Relaxed structures: Ba2SnBiO6

In Ba2SnBiO6, a fraction x of the Ba atoms was replaced by Sr. Every composition used one cell of 10 atoms with 2 of these sites, and the atoms and the lattice relaxed.

Ba2SnBiO6 (Fm-3m), relaxed in PBEsol (GPAW):
{"group": "Fm-3m", "cell": {"a": 8.492}, "sites": [["Ba", "8c", 0.25, 0.25, 0.25], ["Bi", "4a", 0, 0, 0], ["O", "24e", 0, 0, 0.2573], ["Sn", "4b", 0, 0, 0.5]]}

Ba2SnBiO6 (Fm-3m), relaxed in OFR2 (VASP):
{"group": "Fm-3m", "cell": {"a": 8.497}, "sites": [["Ba", "8c", 0.25, 0.25, 0.25], ["Bi", "4a", 0, 0, 0], ["O", "24e", 0, 0, 0.2573], ["Sn", "4b", 0, 0, 0.5]]}

Ba2SnBiO6 (Fm-3m), relaxed in TPSS (VASP):
{"group": "Fm-3m", "cell": {"a": 8.565}, "sites": [["Ba", "8c", 0.25, 0.25, 0.25], ["Bi", "4a", 0, 0, 0], ["O", "24e", 0, 0, 0.2572], ["Sn", "4b", 0, 0, 0.5]]}

BaSrSnBiO6 (F-43m), unstable to distortion according to a learned potential, relaxed in PBEsol (GPAW):
{"group": "F-43m", "cell": {"a": 8.438}, "sites": [["Ba", "4c", 0.25, 0.25, 0.25], ["Bi", "4a", 0, 0, 0], ["O", "24f", 0, 0, 0.2571], ["Sn", "4b", 0, 0, 0.5], ["Sr", "4d", 0.25, 0.25, 0.75]]}

BaSrSnBiO6 (F-43m), unstable to distortion according to a learned potential, relaxed in OFR2 (VASP):
{"group": "F-43m", "cell": {"a": 8.447}, "sites": [["Ba", "4c", 0.25, 0.25, 0.25], ["Bi", "4a", 0, 0, 0], ["O", "24f", 0, 0, 0.2572], ["Sn", "4b", 0, 0, 0.5], ["Sr", "4d", 0.25, 0.25, 0.75]]}

BaSrSnBiO6 (F-43m), unstable to distortion according to a learned potential, relaxed in TPSS (VASP):
{"group": "F-43m", "cell": {"a": 8.517}, "sites": [["Ba", "4c", 0.25, 0.25, 0.25], ["Bi", "4a", 0, 0, 0], ["O", "24f", 0, 0, 0.2571], ["Sn", "4b", 0, 0, 0.5], ["Sr", "4d", 0.25, 0.25, 0.75]]}

Sr2SnBiO6 (Fm-3m), unstable to distortion according to a learned potential, relaxed in PBEsol (GPAW):
{"group": "Fm-3m", "cell": {"a": 8.38}, "sites": [["Bi", "4a", 0, 0, 0], ["O", "24e", 0, 0, 0.257], ["Sn", "4b", 0, 0, 0.5], ["Sr", "8c", 0.25, 0.25, 0.25]]}

Sr2SnBiO6 (Fm-3m), unstable to distortion according to a learned potential, relaxed in OFR2 (VASP):
{"group": "Fm-3m", "cell": {"a": 8.394}, "sites": [["Bi", "4a", 0, 0, 0], ["O", "24e", 0, 0, 0.257], ["Sn", "4b", 0, 0, 0.5], ["Sr", "8c", 0.25, 0.25, 0.25]]}

Sr2SnBiO6 (Fm-3m), unstable to distortion according to a learned potential, relaxed in TPSS (VASP):
{"group": "Fm-3m", "cell": {"a": 8.465}, "sites": [["Bi", "4a", 0, 0, 0], ["O", "24e", 0, 0, 0.2569], ["Sn", "4b", 0, 0, 0.5], ["Sr", "8c", 0.25, 0.25, 0.25]]}
